Relaxed structures from a DFT study of S on N's site in Si3N4 (P31c)

They can include metastable forms and reference structures, such as a clean host or a free molecule. Learned potentials proposed many of the starting structures, and made any amorphous part.

A periodic cell (N47SSi36, net moment 1 μB), relaxed in HSE06:
84
Lattice="3.8763 -6.7139 5.6197 -7.7525 0 5.6197 -3.8763 -6.7139 -5.6197" pbc="T T T"
N -3.863 -6.736 -3.97
N -2.638 -8.83 -2.598
N -6.324 -6.654 -2.609
N -2.585 -4.625 -2.585
N -1.488 -11.185 -1.359
N -5.243 -9.186 -1.418
Si -3.71 -8.388 -1.336
N -8.776 -6.387 -1.269
N -1.01 -6.401 -1.266
N -5.549 -4.385 -1.256
N -1.158 -2.62 -1.292
N -3.881 -6.699 -1.17
Si -5.518 -6.114 -1.167
Si -2.538 -5.605 -1.149
Si -1.19 -10.161 -0.005
Si -6.239 -9.568 -0.034
Si -7.982 -7.249 0.002
Si -5.22 -3.253 0.01
Si -2.311 -2.883 -0.025
Si -0.263 -7.241 0.056
N -6.335 -6.736 0.21
N -2.681 -4.569 0.21
S -3.197 -9.572 0.305
N -5.632 -9.024 1.529
N -8.786 -7.002 1.529
N -5.031 -4.085 1.531
N -1.685 -2.309 1.491
N -1.108 -10.864 1.585
Si -10.298 -7.844 1.618
Si -5.509 -7.291 1.639
N -0.963 -6.905 1.607
Si -3.574 -5.018 1.633
Si -1.631 -0.572 1.632
Si 0.357 -11.76 1.673
Si -2.478 -7.755 1.652
N -3.885 -6.711 1.659
N -7.74 -4.476 2.489
N -3.866 -11.157 2.564
N 0.023 -4.418 2.611
Si -4.095 -12.846 2.821
Si -2.278 -10.514 2.837
Si -5.238 -10.136 2.814
Si -7.972 -6.158 2.816
Si -6.172 -3.831 2.806
Si 1.619 -3.814 2.835
Si -9.083 -3.443 2.803
Si -1.398 -3.432 2.773
Si -0.177 -6.104 2.886
N -6.489 -11.321 3.014
N -2.615 -8.814 3.049
N -6.332 -6.688 3.022
N 1.444 -6.694 3.034
N -2.628 -4.62 3.005
N -6.536 -2.145 3.025
N -5.046 -9.302 4.34
N -5.568 -4.408 4.34
Si -6.434 -12.302 4.443
N -1.02 -6.379 4.381
Si 2.3 -6.18 4.432
Si -2.562 -5.583 4.447
Si -7.425 -1.727 4.45
Si -3.548 -8.4 4.452
N -3.875 -6.705 4.462
Si -5.512 -6.144 4.451
N 0 -8.931 5.311
N -3.928 -2.218 5.31
N -7.785 -8.931 5.358
Si -6.182 -9.57 5.625
Si -0.212 -7.246 5.636
Si -5.24 -3.284 5.617
N -6.588 -11.267 5.821
N -2.626 -8.814 5.847
N -6.333 -6.757 5.832
N 1.439 -6.721 5.825
N -2.69 -4.548 5.813
N -6.521 -2.142 5.842
N -5.037 -4.094 7.145
N -5.555 -9.026 7.154
N -1.02 -7 7.167
Si -2.551 -7.827 7.27
Si -5.503 -7.287 7.256
N -3.87 -6.705 7.269
Si -3.559 -5.002 7.253
N -3.835 -6.749 10.086

A periodic cell (N47SSi36, charge -5), relaxed in HSE06:
84
Lattice="3.8763 -6.7139 5.6197 -7.7525 0 5.6197 -3.8763 -6.7139 -5.6197" pbc="T T T"
N -3.835 -6.732 -4.016
N -2.716 -8.882 -2.662
N -6.323 -6.626 -2.632
N -2.571 -4.589 -2.611
N -1.474 -11.132 -1.36
N -5.22 -8.967 -1.449
N -8.787 -6.469 -1.268
N -0.998 -6.36 -1.286
N -5.537 -4.366 -1.261
N -1.13 -2.618 -1.285
N -3.845 -6.639 -1.231
Si -5.449 -6.124 -1.191
Si -2.556 -5.576 -1.17
Si -3.436 -8.503 -0.881
S -3.854 -10.689 0.022
Si -5.915 -9.667 0.009
Si -7.924 -7.312 0.007
Si -0.267 -7.287 0.01
Si -5.214 -3.246 -0.008
Si -2.295 -2.857 -0.004
Si -1.617 -9.798 0.111
N -6.318 -6.686 0.212
N -2.655 -4.534 0.21
Si -2.678 -8.115 1.399
N -8.76 -7.014 1.529
N -1.099 -6.987 1.48
N -4.993 -4.027 1.539
N -1.661 -2.289 1.492
Si 0.327 -11.741 1.641
N -1.128 -10.895 1.574
N -5.68 -8.981 1.65
Si -10.293 -7.875 1.65
Si -5.473 -7.258 1.633
Si -1.6 -0.558 1.637
N -3.9 -6.64 1.743
Si -3.529 -5.009 1.658
N -7.719 -4.452 2.477
N -0.009 -4.469 2.503
N -3.875 -11.149 2.748
Si -4.086 -12.833 2.847
Si -2.275 -10.458 2.793
Si -0.292 -6.163 2.757
Si -7.97 -6.146 2.803
Si -6.145 -3.812 2.802
Si -9.072 -3.429 2.8
Si -5.229 -10.105 2.876
Si 1.579 -3.817 2.864
Si -1.305 -3.338 2.854
N -6.467 -11.337 3.023
N 1.382 -6.701 3.016
N -6.334 -6.644 3.023
N -2.59 -4.555 3.03
N -6.526 -2.127 3.02
N -2.673 -8.806 3.113
N -1.081 -6.474 4.303
N -5.55 -4.38 4.337
N -5.065 -9.281 4.406
Si 2.268 -6.09 4.414
Si -2.57 -5.579 4.431
Si -6.427 -12.313 4.462
Si -3.566 -8.391 4.479
N -3.896 -6.695 4.498
Si -5.516 -6.12 4.452
Si -7.402 -1.703 4.456
N 0.008 -8.91 5.314
N -7.759 -8.954 5.367
N -3.78 -2.265 5.368
Si -6.226 -9.595 5.649
Si -0.205 -7.207 5.602
Si -5.131 -3.27 5.629
N 1.466 -6.766 5.795
N -6.344 -6.723 5.832
N -2.773 -4.591 5.812
N -6.432 -2.107 5.794
N -6.483 -11.305 5.853
N -2.625 -8.805 5.876
N -5.056 -4.114 7.149
N -5.546 -9.012 7.166
N -1.013 -6.973 7.155
Si -2.545 -7.804 7.272
Si -5.53 -7.274 7.259
N -3.885 -6.708 7.295
Si -3.58 -4.993 7.271
N -3.857 -6.735 10.066

A periodic cell (N47SSi36, charge +1), relaxed in DD-RSH-CAM:
84
Lattice="3.8763 -6.7139 5.6197 -7.7525 0 5.6197 -3.8763 -6.7139 -5.6197" pbc="T T T"
N -3.871 -6.746 -3.976
N -2.676 -8.855 -2.645
N -6.326 -6.652 -2.609
N -2.575 -4.628 -2.597
N -5.152 -9.27 -1.376
Si -3.714 -8.345 -1.402
N -1.581 -11.177 -1.337
N -8.778 -6.377 -1.268
N -1.036 -6.431 -1.263
N -5.568 -4.382 -1.252
N -1.165 -2.616 -1.283
N -3.895 -6.675 -1.192
Si -5.531 -6.102 -1.167
Si -2.547 -5.587 -1.159
Si -1.06 -10.211 -0.02
Si -6.213 -9.574 -0.019
Si -7.979 -7.251 -0.001
Si -0.213 -7.254 0.014
Si -5.229 -3.255 0.018
Si -2.319 -2.878 -0.016
N -6.328 -6.744 0.209
N -2.69 -4.566 0.207
S -2.902 -9.175 0.341
N -5.585 -9.021 1.527
N -8.788 -6.999 1.525
N -1.018 -6.994 1.549
N -5.041 -4.085 1.536
N -1.695 -2.315 1.507
N -1.109 -10.863 1.589
Si -10.298 -7.845 1.593
Si -5.519 -7.29 1.644
Si -3.581 -4.992 1.634
Si -1.642 -0.577 1.627
Si 0.344 -11.775 1.686
N -3.886 -6.692 1.672
Si -2.533 -7.721 1.85
N -3.863 -11.159 2.532
N -7.742 -4.483 2.522
N 0.008 -4.466 2.548
Si -4.097 -12.845 2.814
Si -2.287 -10.531 2.84
Si -5.227 -10.144 2.811
Si -7.981 -6.163 2.82
Si -0.203 -6.146 2.836
Si -6.177 -3.827 2.815
Si 1.592 -3.836 2.805
Si -1.381 -3.456 2.767
Si -9.077 -3.441 2.815
N -6.488 -11.318 3.007
N -6.336 -6.688 3.027
N 1.422 -6.705 3.012
N -2.621 -4.632 3.003
N -6.55 -2.146 3.026
N -2.627 -8.834 3.123
N -1.032 -6.405 4.346
N -5.554 -4.405 4.338
Si -6.447 -12.31 4.427
N -5.03 -9.333 4.35
Si 2.266 -6.189 4.424
Si -5.504 -6.135 4.447
Si -7.434 -1.72 4.445
Si -3.564 -8.415 4.512
N -3.874 -6.715 4.465
Si -2.563 -5.585 4.453
N -7.727 -8.933 5.331
N -0.01 -8.94 5.322
N -3.899 -2.219 5.32
Si -6.154 -9.579 5.629
Si -0.227 -7.258 5.629
Si -5.223 -3.279 5.611
N -6.678 -11.255 5.795
N -6.322 -6.749 5.833
N 1.426 -6.745 5.816
N -2.682 -4.55 5.814
N -6.498 -2.125 5.816
N -2.624 -8.816 5.876
N -5.035 -4.095 7.14
N -5.539 -9.034 7.153
N -1.024 -6.995 7.161
Si -3.559 -5.003 7.248
Si -2.55 -7.823 7.285
Si -5.493 -7.294 7.255
N -3.87 -6.704 7.269
N -3.86 -6.741 10.07

A periodic cell (N47SSi36, net moment 1 μB), relaxed in DD-RSH-CAM:
84
Lattice="3.8763 -6.7139 5.6197 -7.7525 0 5.6197 -3.8763 -6.7139 -5.6197" pbc="T T T"
N -3.863 -6.728 -3.996
N -2.67 -8.834 -2.649
N -6.327 -6.642 -2.628
N -2.589 -4.61 -2.614
N -5.138 -9.259 -1.384
Si -3.695 -8.337 -1.376
N -1.601 -11.142 -1.334
N -8.78 -6.382 -1.294
N -1.046 -6.418 -1.276
N -5.576 -4.367 -1.276
N -1.171 -2.598 -1.301
N -3.907 -6.656 -1.229
Si -5.535 -6.088 -1.186
Si -2.561 -5.574 -1.175
Si -6.216 -9.602 -0.051
Si -1.177 -10.127 -0.017
Si -7.984 -7.254 -0.024
Si -0.224 -7.26 0.006
Si -5.242 -3.227 -0.013
Si -2.326 -2.855 -0.034
N -6.348 -6.73 0.182
N -2.71 -4.538 0.181
S -2.878 -8.986 0.41
N -5.611 -9.02 1.502
N -8.788 -6.997 1.506
N -0.948 -6.971 1.546
N -5.066 -4.037 1.51
N -1.688 -2.294 1.486
N -1.118 -10.849 1.562
Si -10.299 -7.833 1.584
Si -5.532 -7.278 1.612
N -3.945 -6.63 1.624
Si -3.616 -4.95 1.609
Si -1.627 -0.563 1.618
Si 0.343 -11.754 1.652
Si -2.491 -7.445 2.156
N -3.873 -11.158 2.503
N -7.757 -4.471 2.506
N 0.011 -4.431 2.522
Si -4.098 -12.84 2.797
Si -2.301 -10.511 2.811
Si -5.236 -10.138 2.783
Si -7.992 -6.155 2.806
Si -0.166 -6.113 2.823
Si -6.193 -3.811 2.796
Si 1.595 -3.813 2.792
Si -9.09 -3.427 2.797
Si -1.384 -3.43 2.754
N -6.492 -11.321 2.975
N -6.356 -6.687 3.005
N 1.458 -6.666 2.997
N -2.661 -4.551 2.975
N -6.559 -2.131 3.017
N -2.655 -8.848 3.139
N -5.055 -9.345 4.335
Si -2.554 -5.648 4.33
N -5.572 -4.4 4.315
Si -6.438 -12.296 4.409
N -0.942 -6.324 4.371
Si 2.279 -6.153 4.418
Si -5.521 -6.134 4.426
Si -7.439 -1.702 4.434
Si -3.598 -8.431 4.512
N -3.913 -6.732 4.474
N -7.741 -8.942 5.311
N -0.016 -8.91 5.303
N -3.9 -2.221 5.292
Si -6.175 -9.591 5.615
Si -0.202 -7.224 5.626
Si -5.224 -3.277 5.59
N -2.697 -4.58 5.744
N -6.61 -11.272 5.797
N -6.331 -6.746 5.809
N 1.452 -6.733 5.809
N -6.499 -2.116 5.802
N -2.644 -8.809 5.871
N -5.555 -9.021 7.136
N -5.032 -4.086 7.122
Si -5.495 -7.28 7.23
N -1.019 -6.997 7.151
Si -3.55 -5.005 7.197
Si -2.551 -7.813 7.27
N -3.869 -6.701 7.251
N -3.854 -6.721 10.059

A periodic cell (N47SSi36, charge -1), relaxed in DD-RSH-CAM:
84
Lattice="3.8763 -6.7139 5.6197 -7.7525 0 5.6197 -3.8763 -6.7139 -5.6197" pbc="T T T"
N -3.73 -6.688 -4.109
N -2.579 -8.828 -2.674
N -6.329 -6.578 -2.588
N -2.547 -4.609 -2.62
Si -4.045 -8.187 -1.916
N -1.575 -11.176 -1.316
N -8.748 -6.377 -1.287
N -1.003 -6.41 -1.279
N -5.594 -4.326 -1.263
N -1.134 -2.619 -1.296
N -3.908 -6.612 -1.185
Si -5.524 -6.035 -1.164
Si -2.546 -5.601 -1.194
Si -2.325 -2.891 -0.051
Si -1.169 -10.122 -0.019
Si -6.178 -9.623 -0.02
Si -7.925 -7.251 -0.031
Si -0.205 -7.255 0.008
Si -5.215 -3.227 0.001
S -2.902 -9.004 0.195
N -6.3 -6.715 0.208
N -2.693 -4.58 0.165
N -5.598 -9.019 1.526
N -8.695 -7.003 1.503
N -5.012 -4.07 1.52
N -1.771 -2.438 1.482
Si 0.392 -11.745 1.629
N -1.074 -10.828 1.565
Si -10.207 -7.826 1.562
Si -5.497 -7.291 1.626
N -0.986 -6.988 1.555
Si -3.562 -5.01 1.602
N -3.88 -6.694 1.672
Si -2.516 -7.736 1.789
Si -1.422 -0.766 1.915
N -3.86 -11.129 2.493
N -7.705 -4.476 2.508
N 0.045 -4.48 2.529
Si -4.069 -12.819 2.792
Si -2.274 -10.509 2.795
Si -5.219 -10.13 2.798
Si -7.94 -6.158 2.81
Si -0.163 -6.151 2.849
Si -6.143 -3.82 2.806
Si 1.61 -3.801 2.823
Si -1.388 -3.529 2.757
Si -9.047 -3.438 2.801
N -6.469 -11.315 3.004
N -6.3 -6.682 3.024
N 1.459 -6.712 3.038
N -2.605 -4.715 2.984
N -6.523 -2.142 3.011
N -2.61 -8.816 3.099
N -5.014 -9.313 4.332
N -5.523 -4.405 4.331
N -1.249 -2.734 4.285
Si -6.412 -12.302 4.432
N -0.974 -6.397 4.374
Si -5.475 -6.138 4.447
Si -7.409 -1.706 4.434
Si -3.54 -8.414 4.49
N -3.851 -6.724 4.473
Si 2.288 -6.199 4.495
Si -2.524 -5.615 4.459
N -7.711 -8.935 5.329
N -0.004 -8.93 5.277
N -3.857 -2.228 5.31
Si -6.136 -9.572 5.616
Si -5.186 -3.279 5.608
Si -0.121 -7.247 5.657
N -6.547 -11.244 5.79
N -6.304 -6.747 5.832
N -2.692 -4.583 5.822
N -6.447 -2.115 5.782
N -2.619 -8.809 5.87
N 1.523 -6.809 5.889
N -5.514 -9.025 7.144
N -5.019 -4.098 7.141
N -0.997 -6.995 7.157
Si -2.523 -7.813 7.272
Si -5.477 -7.289 7.268
N -3.852 -6.708 7.267
Si -3.554 -5.011 7.258
N -3.823 -6.73 10.034

A periodic cell (N47SSi36, charge -2, net moment 1 μB), relaxed in DD-RSH-CAM:
84
Lattice="3.8763 -6.7139 5.6197 -7.7525 0 5.6197 -3.8763 -6.7139 -5.6197" pbc="T T T"
N -3.853 -6.729 -3.98
N -6.333 -6.641 -2.623
N -2.561 -4.62 -2.595
N -2.649 -8.822 -2.496
N -1.367 -11.162 -1.357
N -5.274 -9.095 -1.391
N -8.8 -6.437 -1.265
N -1.009 -6.394 -1.263
N -5.566 -4.368 -1.26
N -1.144 -2.621 -1.28
N -3.894 -6.664 -1.215
Si -5.503 -6.113 -1.184
Si -2.56 -5.6 -1.163
Si -3.612 -8.447 -0.994
Si -6.217 -9.561 -0.018
Si -7.99 -7.26 0.022
Si -0.242 -7.277 0.029
Si -5.216 -3.252 0
Si -2.299 -2.876 -0.004
S -3.491 -10.368 0.073
Si -1.392 -10.036 0.095
N -6.346 -6.726 0.203
N -2.677 -4.555 0.203
Si -2.527 -7.892 1.403
N -1.013 -6.926 1.535
N -5.02 -4.064 1.537
N -1.674 -2.297 1.505
N -1.08 -10.862 1.617
N -5.661 -9.003 1.563
Si -5.499 -7.272 1.628
N -8.785 -7.01 1.556
Si -3.554 -5.02 1.634
Si -1.618 -0.56 1.635
Si 0.366 -11.752 1.66
Si -10.308 -7.859 1.703
N -3.884 -6.695 1.651
N -7.729 -4.466 2.505
N 0.02 -4.411 2.619
N -3.885 -11.188 2.652
Si -4.107 -12.865 2.839
Si -2.296 -10.521 2.809
Si -5.227 -10.128 2.824
Si -7.974 -6.148 2.826
Si -0.222 -6.111 2.826
Si -6.161 -3.822 2.813
Si -9.075 -3.436 2.809
Si -1.367 -3.375 2.834
N -2.705 -8.838 2.935
Si 1.622 -3.796 2.915
N -6.467 -11.334 3.005
N -6.324 -6.651 3.014
N 1.427 -6.669 3.015
N -2.606 -4.597 3.006
N -6.544 -2.137 3.015
N -5.048 -9.292 4.347
N -1.041 -6.418 4.343
Si -6.441 -12.301 4.448
Si -3.548 -8.394 4.391
N -3.873 -6.697 4.446
Si -5.504 -6.133 4.446
Si 2.304 -6.132 4.422
Si -2.559 -5.576 4.436
N -5.57 -4.392 4.356
Si -7.416 -1.717 4.467
N 0.01 -8.929 5.325
N -7.772 -8.961 5.358
N -3.929 -2.226 5.357
Si -6.193 -9.591 5.626
Si -0.204 -7.237 5.617
Si -5.242 -3.278 5.656
N -6.513 -11.292 5.841
N -2.612 -8.791 5.804
N -6.323 -6.761 5.817
N 1.455 -6.744 5.803
N -2.723 -4.548 5.809
N -6.518 -2.129 5.873
N -5.55 -9.023 7.158
Si -2.556 -7.82 7.247
N -1.02 -6.999 7.153
N -5.052 -4.089 7.175
Si -5.51 -7.284 7.254
N -3.876 -6.702 7.262
Si -3.572 -4.992 7.264
N -3.841 -6.75 10.074

A periodic cell (N47SSi36, charge -3), relaxed in DD-RSH-CAM:
84
Lattice="3.8763 -6.7139 5.6197 -7.7525 0 5.6197 -3.8763 -6.7139 -5.6197" pbc="T T T"
N -3.845 -6.737 -3.992
N -6.338 -6.634 -2.629
N -2.549 -4.61 -2.601
N -2.662 -8.818 -2.478
N -5.294 -9.046 -1.415
N -1.392 -11.13 -1.319
N -3.908 -6.615 -1.259
N -8.804 -6.462 -1.264
N -1.01 -6.399 -1.267
N -5.585 -4.353 -1.254
N -1.135 -2.618 -1.278
Si -5.507 -6.096 -1.189
Si -2.563 -5.591 -1.168
Si -3.644 -8.422 -0.942
Si -6.146 -9.59 -0.002
Si -7.977 -7.281 0.025
Si -0.219 -7.286 0.021
Si -5.216 -3.246 0
Si -2.296 -2.871 -0.004
S -3.594 -10.469 0.073
Si -1.434 -9.953 0.167
N -6.345 -6.716 0.202
N -2.67 -4.548 0.203
Si -2.561 -8.016 1.278
N -1.032 -6.952 1.497
N -5.011 -4.051 1.538
N -1.672 -2.294 1.503
N -1.083 -10.891 1.63
N -5.676 -8.993 1.593
Si -5.488 -7.263 1.624
N -8.778 -7.017 1.56
Si -3.546 -5.031 1.633
Si -1.613 -0.558 1.637
Si 0.367 -11.757 1.659
Si -10.304 -7.866 1.718
N -3.884 -6.688 1.651
N -7.72 -4.464 2.509
N 0.012 -4.416 2.609
N -3.898 -11.199 2.681
Si -4.111 -12.872 2.842
Si -2.306 -10.53 2.801
Si -5.225 -10.124 2.835
Si -7.97 -6.149 2.827
Si -0.246 -6.126 2.789
Si -6.152 -3.817 2.816
Si -9.063 -3.431 2.81
Si -1.361 -3.364 2.841
N -2.734 -8.856 2.901
Si 1.608 -3.788 2.944
N -6.468 -11.335 3.014
N 1.421 -6.657 3.013
N -6.32 -6.642 3.016
N -2.602 -4.59 3.008
N -6.543 -2.132 3.012
N -1.048 -6.436 4.323
N -5.033 -9.297 4.359
Si -3.542 -8.394 4.367
N -3.871 -6.699 4.442
Si -5.496 -6.127 4.443
Si 2.294 -6.103 4.431
Si -2.557 -5.581 4.43
N -5.558 -4.384 4.359
Si -6.437 -12.305 4.455
Si -7.409 -1.708 4.47
N -7.729 -8.964 5.35
N 0.013 -8.926 5.319
N -3.892 -2.243 5.378
Si -6.178 -9.598 5.63
Si -0.202 -7.232 5.606
Si -5.217 -3.277 5.667
N -2.608 -8.78 5.792
N 1.46 -6.758 5.799
N -6.309 -6.744 5.82
N -2.74 -4.565 5.81
N -6.488 -11.302 5.851
N -6.499 -2.122 5.871
N -1.02 -6.999 7.147
N -5.533 -9.017 7.162
Si -2.556 -7.817 7.239
N -5.057 -4.085 7.194
Si -5.508 -7.276 7.259
N -3.874 -6.699 7.267
Si -3.577 -4.988 7.273
N -3.849 -6.742 10.072

A periodic cell (N47SSi36, charge -4, net moment 1 μB), relaxed in DD-RSH-CAM:
84
Lattice="3.8763 -6.7139 5.6197 -7.7525 0 5.6197 -3.8763 -6.7139 -5.6197" pbc="T T T"
N -3.842 -6.733 -4.007
N -2.693 -8.851 -2.581
N -6.329 -6.624 -2.634
N -2.56 -4.6 -2.61
N -5.264 -8.995 -1.449
N -1.447 -11.125 -1.328
N -3.878 -6.623 -1.255
N -8.793 -6.468 -1.262
N -1.002 -6.375 -1.279
N -1.132 -2.618 -1.28
Si -5.48 -6.114 -1.189
Si -2.559 -5.584 -1.173
N -5.566 -4.363 -1.245
Si -3.544 -8.45 -0.933
S -3.748 -10.568 0.015
Si -6.006 -9.635 0.007
Si -7.945 -7.304 0.019
Si -0.241 -7.283 0.012
Si -5.216 -3.247 0.004
Si -2.297 -2.866 -0.006
Si -1.525 -9.875 0.157
N -6.327 -6.708 0.207
N -2.667 -4.542 0.202
Si -2.613 -8.069 1.326
N -8.767 -7.015 1.545
N -1.061 -6.97 1.485
N -5.001 -4.04 1.544
N -1.668 -2.291 1.492
N -1.116 -10.891 1.611
N -5.672 -8.984 1.632
Si -5.478 -7.261 1.631
Si -3.536 -5.023 1.644
Si -1.608 -0.558 1.635
Si 0.339 -11.746 1.651
Si -10.299 -7.867 1.678
N -3.887 -6.668 1.684
N -7.719 -4.455 2.5
N -0.001 -4.442 2.551
N -3.89 -11.178 2.716
Si -4.099 -12.855 2.846
Si -2.295 -10.503 2.82
Si -7.967 -6.144 2.814
Si -0.269 -6.142 2.771
Si -6.148 -3.814 2.813
Si -9.069 -3.429 2.807
Si -1.338 -3.35 2.841
Si -5.225 -10.115 2.862
Si 1.59 -3.803 2.904
N -6.466 -11.339 3.019
N -2.712 -8.841 3.014
N 1.405 -6.67 3.01
N -6.322 -6.633 3.017
N -2.594 -4.579 3.017
N -6.537 -2.129 3.015
N -1.062 -6.456 4.312
N -5.052 -9.293 4.39
Si -3.555 -8.396 4.426
Si -5.504 -6.122 4.448
Si 2.279 -6.093 4.424
Si -2.563 -5.585 4.43
N -5.551 -4.38 4.351
Si -6.431 -12.31 4.461
N -3.884 -6.7 4.466
Si -7.405 -1.703 4.462
N 0.009 -8.921 5.322
N -7.747 -8.956 5.369
N -3.82 -2.261 5.387
Si -6.207 -9.596 5.644
Si -0.205 -7.223 5.604
Si -5.164 -3.271 5.65
N -2.614 -8.79 5.836
N 1.461 -6.765 5.794
N -6.323 -6.738 5.824
N -2.753 -4.584 5.81
N -6.455 -2.109 5.826
N -6.496 -11.302 5.852
N -5.542 -9.015 7.167
N -1.016 -6.987 7.152
N -5.052 -4.099 7.174
Si -2.551 -7.811 7.256
Si -5.517 -7.275 7.259
N -3.878 -6.704 7.279
Si -3.575 -4.992 7.271
N -3.854 -6.735 10.068

A periodic cell (N47SSi36, charge -5), relaxed in DD-RSH-CAM:
84
Lattice="3.8763 -6.7139 5.6197 -7.7525 0 5.6197 -3.8763 -6.7139 -5.6197" pbc="T T T"
N -3.837 -6.73 -4.02
N -2.721 -8.884 -2.678
N -6.319 -6.621 -2.635
N -2.566 -4.595 -2.616
N -1.481 -11.138 -1.363
N -5.222 -8.983 -1.449
N -8.785 -6.466 -1.265
N -0.998 -6.36 -1.281
N -5.54 -4.364 -1.254
N -1.133 -2.617 -1.283
N -3.848 -6.635 -1.235
Si -5.45 -6.122 -1.191
Si -2.558 -5.577 -1.172
Si -3.438 -8.505 -0.891
S -3.857 -10.688 0.038
Si -5.923 -9.667 0.012
Si -7.925 -7.311 0.01
Si -0.261 -7.284 0.015
Si -5.215 -3.244 -0.004
Si -2.298 -2.856 -0.001
Si -1.609 -9.794 0.111
N -6.316 -6.697 0.208
N -2.666 -4.531 0.204
Si -2.672 -8.104 1.406
N -8.76 -7.01 1.531
N -1.087 -6.978 1.485
N -4.999 -4.025 1.542
N -1.664 -2.29 1.493
Si 0.323 -11.739 1.64
N -1.128 -10.889 1.581
Si -10.294 -7.871 1.643
Si -5.474 -7.258 1.633
Si -1.6 -0.559 1.635
N -5.676 -8.981 1.652
N -3.905 -6.636 1.739
Si -3.535 -5.008 1.655
N -7.721 -4.451 2.494
N -0.006 -4.467 2.514
N -3.875 -11.153 2.757
Si -2.279 -10.464 2.8
Si -0.283 -6.158 2.763
Si -7.971 -6.144 2.809
Si -6.148 -3.812 2.806
Si -9.073 -3.43 2.804
Si -4.084 -12.833 2.85
Si -5.226 -10.109 2.876
Si 1.581 -3.815 2.862
Si -1.308 -3.343 2.852
N -6.463 -11.341 3.016
N 1.39 -6.696 3.009
N -6.333 -6.635 3.02
N -2.586 -4.566 3.022
N -6.536 -2.13 3.014
N -2.686 -8.814 3.11
N -1.076 -6.473 4.305
N -5.549 -4.379 4.338
N -5.065 -9.287 4.407
Si -5.511 -6.119 4.448
Si 2.27 -6.093 4.411
Si -2.568 -5.582 4.428
Si -6.427 -12.312 4.458
Si -3.569 -8.393 4.477
N -3.893 -6.697 4.492
Si -7.404 -1.701 4.452
N 0.007 -8.91 5.327
N -7.753 -8.949 5.379
N -3.784 -2.264 5.38
Si -0.204 -7.209 5.606
Si -5.133 -3.267 5.63
Si -6.224 -9.595 5.651
N -6.496 -11.303 5.847
N 1.468 -6.773 5.789
N -6.336 -6.731 5.825
N -2.777 -4.591 5.805
N -6.428 -2.1 5.786
N -2.62 -8.797 5.871
N -5.053 -4.113 7.147
N -5.544 -9.015 7.168
N -1.01 -6.976 7.159
Si -2.544 -7.804 7.27
Si -5.526 -7.276 7.255
N -3.883 -6.709 7.289
Si -3.578 -4.995 7.265
N -3.856 -6.735 10.062

A periodic cell (N47SSi36, net moment 1 μB), relaxed in DD-RSH-CAM:
84
Lattice="3.8763 -6.7139 5.6197 -7.7525 0 5.6197 -3.8763 -6.7139 -5.6197" pbc="T T T"
N -3.864 -6.738 -3.976
N -2.655 -8.834 -2.612
N -6.322 -6.644 -2.615
N -2.577 -4.633 -2.589
N -1.493 -11.184 -1.355
N -5.244 -9.193 -1.417
Si -3.718 -8.386 -1.347
N -8.774 -6.388 -1.268
N -1.012 -6.406 -1.261
N -5.552 -4.381 -1.257
N -1.159 -2.62 -1.287
N -3.885 -6.7 -1.181
Si -5.519 -6.111 -1.17
Si -2.54 -5.609 -1.15
Si -1.183 -10.169 -0.001
Si -6.237 -9.567 -0.029
Si -7.98 -7.25 0.004
Si -5.221 -3.253 0.013
Si -2.314 -2.883 -0.02
Si -0.263 -7.249 0.061
N -6.331 -6.744 0.204
N -2.692 -4.567 0.204
S -3.171 -9.542 0.292
N -5.626 -9.023 1.531
N -8.784 -7 1.531
N -5.036 -4.083 1.534
N -1.686 -2.312 1.494
N -1.105 -10.87 1.588
Si -10.297 -7.842 1.612
Si -5.507 -7.289 1.637
N -0.96 -6.909 1.614
Si -3.578 -5.014 1.631
Si -1.631 -0.573 1.629
Si 0.357 -11.765 1.673
Si -2.481 -7.747 1.661
N -3.886 -6.704 1.66
N -7.741 -4.477 2.507
N -3.864 -11.157 2.57
N 0.021 -4.42 2.62
Si -4.094 -12.843 2.822
Si -2.28 -10.511 2.837
Si -5.234 -10.137 2.816
Si -7.973 -6.157 2.822
Si -6.175 -3.83 2.811
Si 1.615 -3.816 2.837
Si -9.082 -3.445 2.81
Si -1.397 -3.436 2.776
Si -0.174 -6.105 2.889
N -6.481 -11.325 3.007
N -2.624 -8.813 3.05
N -6.33 -6.678 3.016
N 1.449 -6.684 3.028
N -2.622 -4.627 2.999
N -6.547 -2.146 3.018
N -5.046 -9.306 4.344
N -5.567 -4.406 4.343
Si -6.433 -12.303 4.439
N -1.019 -6.381 4.382
Si 2.301 -6.179 4.429
Si -5.512 -6.144 4.449
Si -2.562 -5.584 4.446
Si -7.426 -1.724 4.446
Si -3.55 -8.4 4.454
N -3.875 -6.705 4.46
N -0.001 -8.932 5.325
N -3.924 -2.218 5.325
N -7.783 -8.937 5.371
Si -6.182 -9.571 5.63
Si -0.214 -7.248 5.639
Si -5.237 -3.282 5.62
N -6.601 -11.266 5.816
N -2.62 -8.806 5.844
N -6.332 -6.768 5.825
N 1.442 -6.735 5.817
N -2.7 -4.545 5.808
N -6.511 -2.131 5.832
N -5.039 -4.093 7.148
N -5.554 -9.029 7.158
N -1.019 -6.998 7.169
Si -2.552 -7.824 7.268
Si -5.503 -7.289 7.253
N -3.871 -6.705 7.265
Si -3.561 -5.002 7.251
N -3.836 -6.747 10.08
